Relaxed structures: NpB2C

In NpB2C, one B atom in 12 was replaced by F, P or S. All runs used one cell of 24 atoms, in which the atoms and the lattice relaxed.

NpB2C (R-3m), spin-polarized, relaxed in PBEsol:
{"group": "R-3m", "cell": {"a": 6.502, "c": 10.477}, "sites": [["B", "18g", 0, 0.271, 0.5], ["C", "9d", 0, 0.5, 0.5], ["Np", "3a", 0, 0, 0], ["Np", "6c", 0, 0, 0.3101]]}

F substituting for B in NpB2C (R-3m), 1 in 12, spin-polarized, relaxed in PBEsol:
24
Lattice="-6.6882 0.0177 0.0604 -3.3298 -5.6447 0.0673 3.2851 -1.9407 6.9864" pbc="T T T"
Np -6.582 0.001 0.07
Np -6.743 -3.802 0.429
B -7.557 -6.029 1.825
B -5.743 -6.035 1.799
C -4.918 -4.779 1.77
B -4.221 -3.45 1.776
B -2.4 -3.457 1.771
B -5.144 -1.912 1.764
B -1.489 -1.919 1.764
C -6.663 -1.836 1.823
C -1.678 -4.779 1.861
Np -3.335 -5.665 3.344
Np -6.592 -3.813 3.517
Np -3.305 -1.898 3.774
C -6.595 -5.61 5.008
C -1.653 -2.908 5.228
B 0.619 -1.854 5.17
C 1.651 -2.809 5.262
B -1.001 -1.553 5.297
B -5.126 -5.661 5.387
B -4.307 -4.091 5.413
B -2.655 -3.955 5.445
F -2.078 -5.324 5.588
Np -0.013 -3.902 6.745

P substituting for B in NpB2C (R-3m), 1 in 12, spin-polarized, relaxed in PBEsol:
24
Lattice="-6.6065 0 0 -3.3033 -5.6915 -0.0008 3.3033 -1.8962 7.0183" pbc="T T T"
Np -0.002 -0.025 0.022
Np -6.617 -3.798 0.273
B -7.512 -6.041 1.748
C -1.662 -4.744 1.746
B -5.714 -6.041 1.751
C -4.965 -4.742 1.762
B -4.209 -3.445 1.76
B -2.411 -3.444 1.757
B -5.106 -1.897 1.754
B -1.509 -1.897 1.754
C -0.004 -1.897 1.754
Np -3.314 -5.687 3.235
Np -0.002 -3.769 3.487
Np -3.299 -1.912 3.729
B 0.82 -1.664 5.241
C -6.468 -5.691 5.263
B -4.992 -5.691 5.263
P -1.535 -5.691 5.263
B -4.192 -4.151 5.272
B -2.483 -4.026 5.287
C -4.957 -2.881 5.256
C -1.654 -2.81 5.271
B -0.889 -1.54 5.255
Np 0.004 -3.778 6.798

S substituting for B in NpB2C (R-3m), 1 in 12, spin-polarized, relaxed in PBEsol:
24
Lattice="-6.5906 0 0 -3.2953 -5.6841 0.0069 3.2953 -1.9035 7.021" pbc="T T T"
Np -6.552 -0.025 0.041
Np -6.588 -3.797 0.26
B -7.473 -6.036 1.753
B -5.679 -6.038 1.758
C -8.221 -4.736 1.769
C -4.926 -4.742 1.752
B -4.178 -3.442 1.768
B -2.384 -3.44 1.763
C -6.577 -1.897 1.757
B -5.074 -1.897 1.757
B -1.489 -1.897 1.757
Np -3.292 -5.681 3.261
Np -6.552 -3.769 3.473
Np -3.276 -1.907 3.732
B 0.768 -1.69 5.205
B -0.924 -1.539 5.249
C -6.53 -5.691 5.271
B -5.029 -5.691 5.271
S -1.592 -5.691 5.271
B -4.22 -4.159 5.286
B -2.527 -4.007 5.33
C -4.929 -2.851 5.282
C -1.634 -2.847 5.253
Np 0.019 -3.79 6.803
